Monoclinic CuAu6In2 from first principles

CuAu6In2 was modelled from PdAu6In2 (C2/m) by replacing Pd by Cu.

Method
The geometry is from r2SCAN (VASP, 500 eV cutoff) under symmetry constraints. Values from PBEsol (GPAW) and the machine-learned potential SevenNet-l3i5 follow a separate relaxation.

Computing times, on virtual CPUs of a shared Intel Xeon server
Method | k-points | One run
r2SCAN (VASP) | 9×9×4 | not given
r2SCAN (GPAW) | 9×9×4 | 6.4 min on 8 CPUs
PBEsol (GPAW) | 9×9×4 | 2.4 min on 8 CPUs
OFR2 (VASP) | 9×9×4 | not given
SevenNet-l3i5 | n/a | under 1 s on 1 CPU
One run is the wall time to compute the 9-atom cell from scratch, at fixed geometry with those k-points, plus any analysis of its bands, orbitals and charges, which differs between methods.

The density of states is a broadened average over interpolated bands, and can be 20% or more from the value at the Fermi level itself.

Structure
The crystal is monoclinic (C2/m). Its primitive cell in JSON:
{"lattice_angstrom": [[4.7124, -2.0028, 0.1007], [4.7124, 2.0028, 0.1007], [-3.0678, 0.0, 8.4016]], "species": ["Cu", "In", "In", "Au", "Au", "Au", "Au", "Au", "Au"], "fractional": [[0.0, 0.0, 0.0], [0.3233, 0.3233, 0.7725], [0.6767, 0.6767, 0.2275], [0.9973, 0.9973, 0.6812], [0.0027, 0.0027, 0.3188], [0.348, 0.348, 0.0919], [0.652, 0.652, 0.9081], [0.3392, 0.3392, 0.444], [0.6608, 0.6608, 0.556]]}

Stability
At 0 K, SevenNet-l3i5 finds almost no stiffness against one strain.

Properties
Property | Method and value
Formation energy (eV/atom) | r2SCAN gives −0.115, PBEsol gives −0.126, SevenNet-l3i5 gives −0.112
Volume per atom (Å³) | r2SCAN gives 17.76, PBEsol gives 17.35, SevenNet-l3i5 gives 18.39
Density of states at E_F (states/eV per atom) | r2SCAN gives 0.28, PBEsol gives 0.29

It has no band gap in r2SCAN.